Computed properties of PbGeO4 (I-4m2)

PbGeO4 was derived from SnGeO4 (I-4m2; itself made from SnO2 by substitution) by replacing Sn by Pb.

We optimised the atoms and lattice with plane-wave r2SCAN in our DFT code, keeping the symmetry. We then ran the hybrid HSE06 (our DFT code) on the result. For comparison we relaxed it with PBEsol (our DFT code) and the machine-learned potential PET-OMat-S.

Computing times, on virtual CPUs of a shared AMD EPYC server
Method | k-points | One run
r2SCAN (our DFT code) | 11×11×11 | 50 s on 1 CPU
PBEsol (our DFT code) | 11×11×11 | 34 s on 1 CPU
TASK (VASP) | 11×11×11 | not given
HSE06 (our DFT code) | 6×6×6 | 38 s on 2 CPUs
PET-OMat-S | n/a | under 1 s on 1 CPU
One run is the wall time to compute the 6-atom cell from scratch, at fixed geometry with those k-points, plus any analysis of its bands, orbitals and charges, which differs between methods.

A machine-learned potential finds that this structure, once disturbed, distorts and gains at least 35 meV per atom. Spin-orbit coupling is left out of the properties listed below, though the crystal holds Pb. The density of states is a broadened average over interpolated bands, and can be 20% or more from the value at the Fermi level itself.

Property | Method and value
Band gap (eV) | r2SCAN gives 0.30, HSE06 gives 1.31, PBEsol gives 0.00
Formation energy (eV/atom) | r2SCAN gives −1.201, PBEsol gives −1.144
Volume per atom (Å³) | r2SCAN gives 13.09, PBEsol gives 13.26, PET-OMat-S gives 13.78
Bulk modulus (GPa) | PBEsol gives 135
Density of states at E_F (states/eV per atom) | PBEsol gives 0.11
Shear modulus (GPa) | PBEsol gives 36
Debye temperature from elasticity (K) | PBEsol gives 317
Highest phonon at Γ (cm⁻¹) | PBEsol gives 720, PET-OMat-S gives 692

In r2SCAN the gap is indirect; the valence edge is mainly O p; the conduction edge is mainly Pb s, O p and Ge s.

At 0 K, PBEsol finds no imaginary vibration at the zone centre, though PET-OMat-S finds it unstable, with imaginary vibration at the zone centre (down to 43i cm⁻¹).

Tetragonal, I-4m2 (No. 119), with a = 3.949 Å, c = 10.071 Å
O 4e (0, 0, 0.1824), 4f (1/2, 0, 0.0303)
Ge 2a (0, 0, 0)
Pb 2d (1/2, 0, 1/4)